Relaxed structures: Mg2Ni2Al

Shear strain was applied to Mg2Ni2Al between [001] and [100]. The strain is the decrease of the right angle between them, in hundredths of a radian. Indices refer to the conventional cell of the ordered crystal (Immm). Only the atoms relaxed in the strained cells.

Mg2Ni2Al (Immm), +2.25% shear strain between [001] and [100], relaxed in r2SCAN (VASP):
{"group": "C2/m", "cell": {"a": 8.524, "b": 5.108, "c": 3.825, "beta": 115.37}, "sites": [["Al", "2c", 0, 0, 0.5], ["Mg", "4i", 0.1985, 0.5, 0.6977], ["Ni", "4g", 0, 0.2662, 0]]}

Mg2Ni2Al (Immm), +2.25% shear strain between [001] and [100], relaxed in PBEsol (VASP):
{"group": "C2/m", "cell": {"a": 8.531, "b": 5.096, "c": 3.832, "beta": 115.39}, "sites": [["Al", "2c", 0, 0, 0.5], ["Mg", "4i", 0.1984, 0.5, 0.6977], ["Ni", "4g", 0, 0.2663, 0]]}

Mg2Ni2Al (Immm), +2.25% shear strain between [001] and [100], relaxed in BEEF-vdW (VASP):
{"group": "C2/m", "cell": {"a": 8.593, "b": 5.2, "c": 3.889, "beta": 115.61}, "sites": [["Al", "2c", 0, 0, 0.5], ["Mg", "4i", 0.198, 0.5, 0.6968], ["Ni", "4g", 0, 0.2648, 0]]}

Mg2Ni2Al (Immm), +4.5% shear strain between [001] and [100], relaxed in r2SCAN (VASP):
{"group": "C2/m", "cell": {"a": 8.447, "b": 5.108, "c": 3.826, "beta": 114.32}, "sites": [["Al", "2c", 0, 0, 0.5], ["Mg", "4i", 0.1983, 0.5, 0.6969], ["Ni", "4g", 0, 0.2659, 0]]}

Mg2Ni2Al (Immm), +4.5% shear strain between [001] and [100], relaxed in PBEsol (VASP):
{"group": "C2/m", "cell": {"a": 8.454, "b": 5.096, "c": 3.832, "beta": 114.35}, "sites": [["Al", "2c", 0, 0, 0.5], ["Mg", "4i", 0.1983, 0.5, 0.6969], ["Ni", "4g", 0, 0.266, 0]]}

Mg2Ni2Al (Immm), +4.5% shear strain between [001] and [100], relaxed in BEEF-vdW (VASP):
{"group": "C2/m", "cell": {"a": 8.515, "b": 5.2, "c": 3.89, "beta": 114.57}, "sites": [["Al", "2c", 0, 0, 0.5], ["Mg", "4i", 0.1979, 0.5, 0.6956], ["Ni", "4g", 0, 0.2646, 0]]}

Mg2Ni2Al (Immm), +6.75% shear strain between [001] and [100], relaxed in r2SCAN (VASP):
{"group": "C2/m", "cell": {"a": 8.371, "b": 5.108, "c": 3.827, "beta": 113.27}, "sites": [["Al", "2c", 0, 0, 0.5], ["Mg", "4i", 0.1981, 0.5, 0.6959], ["Ni", "4g", 0, 0.2654, 0]]}

Mg2Ni2Al (Immm), +6.75% shear strain between [001] and [100], relaxed in PBEsol (VASP):
{"group": "C2/m", "cell": {"a": 8.378, "b": 5.096, "c": 3.833, "beta": 113.3}, "sites": [["Al", "2c", 0, 0, 0.5], ["Mg", "4i", 0.1981, 0.5, 0.6961], ["Ni", "4g", 0, 0.2655, 0]]}

Mg2Ni2Al (Immm), +6.75% shear strain between [001] and [100], relaxed in BEEF-vdW (VASP):
{"group": "C2/m", "cell": {"a": 8.438, "b": 5.2, "c": 3.891, "beta": 113.52}, "sites": [["Al", "2c", 0, 0, 0.5], ["Mg", "4i", 0.1976, 0.5, 0.6943], ["Ni", "4g", 0, 0.2641, 0]]}
